Crystal record: ScInAsN (I-4m2)

ScInAsN was modelled from ScInN2 (P4/mmm; itself made from ScN by substitution) by replacing 50% of the N by As in an ordered pattern.

How was it computed?
We optimised the atoms and lattice with plane-wave PBEsol, keeping the symmetry. For comparison we relaxed it with the machine-learned potential MACE-MPA-0 and r2SCAN+D3(BJ)-ATM.

Computing times, on virtual CPUs of a shared Intel Xeon (Granite Rapids) server
Method | k-points | One run
PBEsol | 9×9×9 | 2.1 min on 1 CPU
r2SCAN+D3(BJ)-ATM | 9×9×9 | 2.6 min on 1 CPU
HSE03 | 5×5×5 | 3.2 min on 2 CPUs
MACE-MPA-0 | n/a | under 1 s on 1 CPU
One run is the wall time to compute the 8-atom cell from scratch, at fixed geometry with those k-points, plus any analysis of its bands, orbitals and charges, which differs between methods.

A machine-learned potential finds that this structure, once disturbed, distorts and gains at least 117 meV per atom. The density of states is a broadened average over interpolated bands, and can be 20% or more from the value at the Fermi level itself.

What does the calculation predict?
Formation energy (eV/atom): PBEsol gives −0.509, MACE-MPA-0 gives −0.463, r2SCAN+D3(BJ)-ATM gives −0.665
Volume per atom (Å³): PBEsol gives 17.04, MACE-MPA-0 gives 17.48, r2SCAN+D3(BJ)-ATM gives 17.13
Density of states within 0.4 eV of E_F (states/eV per atom): PBEsol gives 0.16, r2SCAN+D3(BJ)-ATM gives 0.11

It has no band gap in PBEsol.

What is known of its stability?
At 0 K, PBEsol finds a vibration that is very soft or unstable.

Where are the atoms?
data_ScInAsN
_symmetry_space_group_name_H-M 'I-4m2'
_symmetry_Int_Tables_number 119
_cell_length_a 5.231
_cell_length_b 5.231
_cell_length_c 9.965
_cell_angle_alpha 90
_cell_angle_beta 90
_cell_angle_gamma 90
loop_
_atom_site_label
_atom_site_fract_x
_atom_site_fract_y
_atom_site_fract_z
N1 0 0 0.5
As1 0 0 0
As2 0 0.5 0.25
N2 0.5 0 0.25
Sc1 0 0 0.2917
In1 0.5 0 0.0317